Relaxed structures: In2GaP3

In In2GaP3, every In atom was replaced by Al or Sb. Each began in the structure of In2GaP3, and the atoms and the lattice relaxed within its symmetry.

Sb2GaP3 (P3m1), held on the lattice of In2GaP3, relaxed in PBE (VASP):
{"group": "P3m1", "cell": {"a": 4.109, "c": 10.083}, "sites": [["Ga", "1b", "1/3", "2/3", 0.3573], ["P", "1a", 0, 0, 0.7207], ["P", "1b", "1/3", "2/3", 0.1254], ["P", "1c", "2/3", "1/3", 0.389], ["Sb", "1a", 0, 0, 0.0188], ["Sb", "1c", "2/3", "1/3", 0.6389]]}
